Computed properties of SrPbF6 (R-3m)

This crystal was derived from SrGeF6 (R-3m) by replacing Ge by Pb.

How was it computed?
The geometry is from HSE06 (our DFT code, 420 eV cutoff) under symmetry constraints. Single-point runs followed with RPA@r2SCAN (VASP). Values from r2SCAN (our DFT code) follow a separate relaxation.

Computing times, on virtual CPUs of a shared AMD EPYC server
Method | k-points | One run
HSE06 (our DFT code) | 5×5×5 | 33 s on 2 CPUs
HSE06 (VASP) | 3×3×3 | not given
r2SCAN (our DFT code) | 5×5×5 | 15 s on 1 CPU
GLLB-SC (GPAW) | 5×5×5 | not given
TASK (VASP) | 5×5×5 | not given
RS-DDH (VASP) | 3×3×3 | not given
RPA@r2SCAN (VASP) | n/a | not given
HSE06+BSE (VASP) | 5×5×5 | not given
One run is the wall time to compute the 8-atom cell from scratch, at fixed geometry with those k-points, plus any analysis of its bands, orbitals and charges, which differs between methods. One run of RS-DDH (VASP) leaves out the run for its permittivity. Semilocal runs correct the energies, forces and stresses of HSE06 (VASP) for a coarse k-mesh, and a single run's time leaves them out. The time of a method with +BSE in its name includes its semilocal bands and screening, but not the run whose gap it borrows. The RPA's time for a cell covers about twenty starts of its program, on the primitive cell and several k-meshes, which count as one run.

A machine-learned potential finds that this structure, once disturbed, distorts and gains at least 50 meV per atom. Spin-orbit coupling is left out of the properties listed below, though the crystal holds Pb. The RPA's numerical error is about 5 meV per atom in a crystal with a clear gap and 15 in one without, or at times three times that, so it doesn't resolve smaller differences.

Where are the atoms?
The crystal is trigonal (R-3m). Its primitive cell in POSCAR format:
SrPbF6
1.0
3.6941 2.1328 2.502
-3.6941 2.1328 2.502
0 -4.2656 2.502
F Pb Sr
6 1 1
Direct
0.7992 0.4288 0.7992
0.2008 0.5712 0.2008
0.7992 0.7992 0.4288
0.2008 0.2008 0.5712
0.4288 0.7992 0.7992
0.5712 0.2008 0.2008
0.5 0.5 0.5
0 0 0

What is known of its stability?
At 0 K, HSE06 finds it unstable, with imaginary vibration at the zone centre (down to 59i cm⁻¹).

What does the calculation predict?
Property | Method and value
Band gap (eV) | HSE06 gives 5.24, r2SCAN gives 3.58
Formation energy (eV/atom) | HSE06 gives −2.726, r2SCAN gives −2.896, RPA@r2SCAN gives −2.757
Volume per atom (Å³) | HSE06 gives 14.78, r2SCAN gives 14.47
Harmonic-mean electron mass (m_e) | r2SCAN gives 0.647

In HSE06 the gap is direct; the valence edge is mainly F p; the conduction edge is mainly Pb s and F p. The hybrid RS-DDH in the program VASP disagrees on the band gap, giving 7.47 eV. TASK in the program VASP disagrees on the harmonic-mean electron mass, giving 0.916 m_e. Excitons were added by the Bethe-Salpeter equation (HSE06+BSE, in VASP), on PBEsol bands moved rigidly to the gap of HSE06. In tests, such excitons' binding energies lay up to 35% above those of published calculations. The ions are held still. In a polar crystal their screening weakens the real binding, at times severalfold if it is well under 1 eV. The equation's k-mesh and limited bands can put its refractive index 5% off, or 10% near the absorption edge. HSE06's gap is often 1 to 3 eV too narrow in a wide-gap crystal, and about 1 eV in a thin film, which puts the excitons too low by as much, and an index up to 15% too high. In HSE06+BSE, the lowest direct exciton's binding energy is 1.83 eV, the lowest bright exciton's energy is 4.03 eV and the mean refractive index at 589 nm is 1.67. The binding energy counts from the smallest direct gap, and that exciton is dark or weak.